Relaxed structures: ScCu3In2O6

Biaxial strain was applied to ScCu3In2O6 in the (001) plane. Positive strain is tensile. Indices refer to the conventional cell of the ordered crystal (C2/m). On the hexagonal axes of the simpler crystal in which Sc and In aren't told apart, (001) is of the type {0001}. The atoms and the rest of the lattice relaxed, so that the only stress is the imposed one.

ScCu3In2O6 (C2/m), relaxed in PBEsol (VASP):
{"group": "C2/m", "cell": {"a": 17.063, "b": 3.275, "c": 6.031, "beta": 107.98}, "sites": [["Cu", "2b", 0, 0.5, 0], ["Cu", "4i", 0.165, 0, 0.9968], ["In", "4i", 0.1654, 0.5, 0.4977], ["O", "4i", 0.0319, 0.5, 0.3183], ["O", "4i", 0.1281, 0, 0.6802], ["O", "4i", 0.2021, 0, 0.3143], ["Sc", "2c", 0, 0, 0.5]]}

ScCu3In2O6 (C2/m), -1.2% biaxial strain in the (001) plane, relaxed in PBEsol (VASP):
{"group": "C2/m", "cell": {"a": 16.859, "b": 3.235, "c": 6.066, "beta": 107.65}, "sites": [["Cu", "2b", 0, 0.5, 0], ["Cu", "4i", 0.1653, 0, 0.9968], ["In", "4i", 0.1653, 0.5, 0.4975], ["O", "4i", 0.0315, 0.5, 0.3163], ["O", "4i", 0.1283, 0, 0.6824], ["O", "4i", 0.202, 0, 0.3123], ["Sc", "2c", 0, 0, 0.5]]}

ScCu3In2O6 (C2/m), +1.2% biaxial strain in the (001) plane, relaxed in PBEsol (VASP):
{"group": "C2/m", "cell": {"a": 17.268, "b": 3.314, "c": 5.996, "beta": 108.32}, "sites": [["Cu", "2b", 0, 0.5, 0], ["Cu", "4i", 0.1648, 0, 0.9968], ["In", "4i", 0.1654, 0.5, 0.4978], ["O", "4i", 0.0323, 0.5, 0.3203], ["O", "4i", 0.1278, 0, 0.678], ["O", "4i", 0.2023, 0, 0.3164], ["Sc", "2c", 0, 0, 0.5]]}

ScCu3In2O6 (C2/m), +2.4% biaxial strain in the (001) plane, relaxed in PBEsol (VASP):
{"group": "C2/m", "cell": {"a": 17.473, "b": 3.353, "c": 5.963, "beta": 108.68}, "sites": [["Cu", "2b", 0, 0.5, 0], ["Cu", "4i", 0.1646, 0, 0.9967], ["In", "4i", 0.1654, 0.5, 0.4978], ["O", "4i", 0.0326, 0.5, 0.3223], ["O", "4i", 0.1276, 0, 0.6758], ["O", "4i", 0.2024, 0, 0.3185], ["Sc", "2c", 0, 0, 0.5]]}

ScCu3In2O6 (C2/m), +2.4% biaxial strain in the (001) plane, other dimensions held, relaxed in PBEsol (VASP):
{"group": "C2/m", "cell": {"a": 17.473, "b": 3.353, "c": 6.045, "beta": 108.38}, "sites": [["Cu", "2b", 0, 0.5, 0], ["Cu", "4i", 0.1646, 0, 0.9968], ["In", "4i", 0.1655, 0.5, 0.4981], ["O", "4i", 0.0323, 0.5, 0.3207], ["O", "4i", 0.1277, 0, 0.6777], ["O", "4i", 0.2021, 0, 0.3168], ["Sc", "2c", 0, 0, 0.5]]}
